Relaxed structures: HfZr2N3

Films of HfZr2N3 with (010) faces were cut to different thicknesses. Each has the bulk's composition, and bare surfaces. Indices refer to the conventional cell of the ordered crystal (C2/m). On the cubic axes of the simpler crystal in which Zr and Hf aren't told apart, (010) is of the type {110}. The in-plane lattice was held at the bulk's, and all atoms relaxed.

The (010) surface of HfZr2N3 (C2/m), 4.8 Å film, relaxed in PBEsol:
12
Lattice="5.5573 0 0 -1.8468 5.2368 0 0 0 16.2514" pbc="T T F"
Zr 0 0 6.641
N 3.676 1.33 6.581
Hf 1.855 2.618 6.631
N 0.034 3.906 6.581
Zr 2.779 0 8.126
N 0.954 1.346 8.126
Zr -0.923 2.618 8.126
N 2.756 3.89 8.126
Zr 0 0 9.611
Hf 1.855 2.618 9.621
N 3.676 1.33 9.671
N 0.034 3.906 9.671

The (010) surface of HfZr2N3 (C2/m), 9.6 Å film, relaxed in PBEsol:
24
Lattice="5.5573 0 0 -1.8468 5.2368 0 0 0 21.0625" pbc="T T F"
N 3.679 1.334 6.596
N 0.031 3.903 6.596
Zr 0 0 6.65
Hf 1.855 2.618 6.663
Zr 2.779 0 8.045
N 0.955 1.348 8.096
Zr -0.923 2.618 8.058
N 2.755 3.889 8.096
Zr 0 0 9.683
Hf 1.855 2.618 9.727
N 3.679 1.309 9.758
N 0.032 3.927 9.758
Hf 2.779 0 11.336
N 0.955 1.309 11.304
N 2.755 3.928 11.304
Zr -0.923 2.618 11.379
Zr 0 0 13.004
N 3.679 1.27 12.967
Zr 1.855 2.618 13.018
N 0.032 3.967 12.967
Hf 2.779 0 14.399
Zr -0.923 2.618 14.412
N 0.955 1.285 14.466
N 2.756 3.952 14.466

The (010) surface of HfZr2N3 (C2/m), 14.4 Å film, relaxed in PBEsol:
36
Lattice="5.5573 0 0 -1.8468 5.2368 0 0 0 25.8736" pbc="T T F"
N 3.679 1.333 6.597
N 0.031 3.904 6.597
Zr 0 0 6.652
Hf 1.855 2.618 6.659
Zr 2.779 0 8.041
N 0.956 1.349 8.087
Zr -0.923 2.618 8.053
N 2.755 3.888 8.087
Zr 0 0 9.687
Hf 1.855 2.618 9.723
N 3.675 1.31 9.758
N 0.036 3.927 9.758
N 0.955 1.304 11.31
N 2.755 3.933 11.31
Hf 2.779 0 11.357
Zr -0.923 2.618 11.384
Zr 0 0 12.937
N 3.679 1.27 12.937
Zr 1.855 2.618 12.937
N 0.031 3.967 12.937
Hf 2.779 0 14.517
Zr -0.923 2.618 14.49
N 0.955 1.304 14.564
N 2.755 3.933 14.564
N 3.675 1.31 16.116
N 0.036 3.927 16.116
Zr 0 0 16.186
Hf 1.855 2.618 16.151
Zr 2.779 0 17.832
N 0.956 1.349 17.786
Zr -0.923 2.618 17.82
N 2.755 3.888 17.786
Zr 0 0 19.221
Hf 1.855 2.618 19.214
N 3.679 1.333 19.277
N 0.031 3.904 19.277
